Tetragonal Ti2Co4ZnAl from first principles

Ti2Co4ZnAl was modelled from Ti2Co4GaAl (P4/mmm) by rearranging the Ti and Ga atoms into a pattern of space group P4/mmm, then replacing Ga by Zn.

We optimised the atoms and lattice with plane-wave r2SCAN in VASP, keeping the symmetry. For comparison we relaxed it with PBEsol (VASP) and the machine-learned potential MACE-MPA-0.

Computing times, on virtual CPUs of a shared AMD EPYC server
Method | k-points | One run
r2SCAN (VASP) | 9×9×6 | not given
PBEsol (VASP) | 9×9×6 | not given
SCAN (VASP) | 9×9×6 | not given
OFR2 (VASP) | 9×9×6 | not given
MACE-MPA-0 | n/a | under 1 s on 1 CPU
PBEsol+DMFT (w2dynamics) | 10×10×8 | 19 min on 8 CPUs
One run is the wall time to compute the 8-atom cell from scratch, at fixed geometry with those k-points, plus any analysis of its bands, orbitals and charges, which differs between methods. DMFT's k-points and times are for primitive cells, which can have fewer atoms, and one run covers its bands and all the iterations of its loop.

The properties listed below are for a state with no moment on Co. Optical values are for the mean permittivity over polarisations, from direct transitions, broadened by 0.1 eV or more, and lack excitons, local fields and phonons. They have a k-mesh of their own (14×14×10), which can leave them a few per cent off. Free electrons have Gaussian fillings of 0.2 eV here, and an assumed damping of 0.1 eV. In tests on known metals, the reflectance of orange or red light was typically 5 points off, but up to 30 in coloured ones such as copper and gold. In tests on known crystals, the index and extinction at 193 nm were typically 0.1 off, and at times 0.6. The density of states is a broadened average over interpolated bands, and can be 20% or more from the value at the Fermi level itself.

{"space_group": "P4/mmm (No. 123)", "abc_angstrom": [3.992, 3.992, 6.018], "angles": [90, 90, 90], "sites": [["Al", "1c", 0.5, 0.5, 0], ["Ti", "1a", 0, 0, 0], ["Zn", "1d", 0.5, 0.5, 0.5], ["Co", "4i", 0, 0.5, 0.245], ["Ti", "1b", 0, 0, 0.5]]}

Property | Method and value
Formation energy (eV/atom) | r2SCAN gives −0.357, PBEsol gives −0.460, MACE-MPA-0 gives −0.422
Volume per atom (Å³) | r2SCAN gives 11.99, PBEsol gives 11.81, MACE-MPA-0 gives 12.37
Reflectance at 589 nm (%) | r2SCAN gives 52.0, PBEsol gives 55.9
Refractive index at 589 nm | r2SCAN gives 4.64, PBEsol gives 4.78
Extinction coefficient at 193 nm | r2SCAN gives 1.92, PBEsol gives 1.98
Bulk modulus (GPa) | MACE-MPA-0 gives 178
Density of states at E_F (states/eV per atom) | r2SCAN gives 0.51, PBEsol gives 0.59

It has no band gap in r2SCAN, and the states at the Fermi level are mainly Co d. Dynamical mean-field theory (PBEsol+DMFT in w2dynamics; U = 7.3 eV and J = 0.88 eV on Co d; U = 3.7 eV and J = 0.57 eV on Ti d) describes the paramagnet at 600 K. Such results depend on U and J. The paramagnet is a Fermi liquid. It has a mass enhancement of 1.3 and no large unscreened d moment.

At 0 K, MACE-MPA-0 finds no imaginary vibration in a supercell of 64 atoms.